Computed properties of CeSnO4 (I41/amd)

This crystal was modelled from CeSiO4 (I41/amd) by replacing Si by Sn.

How was it computed?
Structure relaxed by PBE in the program VASP. Relaxed separately: the machine-learned potential SevenNet-l3i5.

Where are the atoms?
The crystal is tetragonal (I41/amd). Its primitive cell in POSCAR format:
CeSnO4
1.0
-3.6222 3.6222 3.5412
3.6222 -3.6222 3.5412
3.6222 3.6222 -3.5412
O Sn Ce
8 2 2
Direct
0.5525 0.8609 0.3084
0.9941 0.8025 0.1916
0.6109 0.8025 0.8084
0.5525 0.2441 0.6916
0.7559 0.4475 0.3084
0.1975 0.3891 0.1916
0.1975 0.0059 0.8084
0.1391 0.4475 0.6916
0.75 0.25 0.5
0 0 0
0.25 0.75 0.5
0.5 0.5 0

Ce has 8 O at 2.26 to 2.55 Å; Sn has 4 O at 1.97 Å.

What does the calculation predict?
Property | Method and value
Band gap (eV) | PBE gives 1.53
Formation energy (eV/atom) | PBE gives −2.333, SevenNet-l3i5 gives −2.341
Volume per atom (Å³) | PBE gives 15.49, SevenNet-l3i5 gives 15.47
Mean static permittivity | PBE gives 37.6
Bulk modulus (GPa) | SevenNet-l3i5 gives 131
Mean electronic permittivity | PBE gives 6.23
Shear modulus (GPa) | SevenNet-l3i5 gives 31

In PBE the gap is indirect; the valence edge is mainly O p; the conduction edge is mainly Ce f.

What is known of its stability?
At 0 K, PBE finds no imaginary vibration at the zone centre.

Computing times, on virtual CPUs of a shared Intel Xeon (Granite Rapids) server
Method | k-points | One run
PBE (VASP) | 5×5×5 | 5.8 min on 2 CPUs
SevenNet-l3i5 | n/a | under 1 s on 1 CPU
One run is the wall time to compute the 12-atom cell from scratch, at fixed geometry with those k-points, plus any analysis of its bands, orbitals and charges, which differs between methods.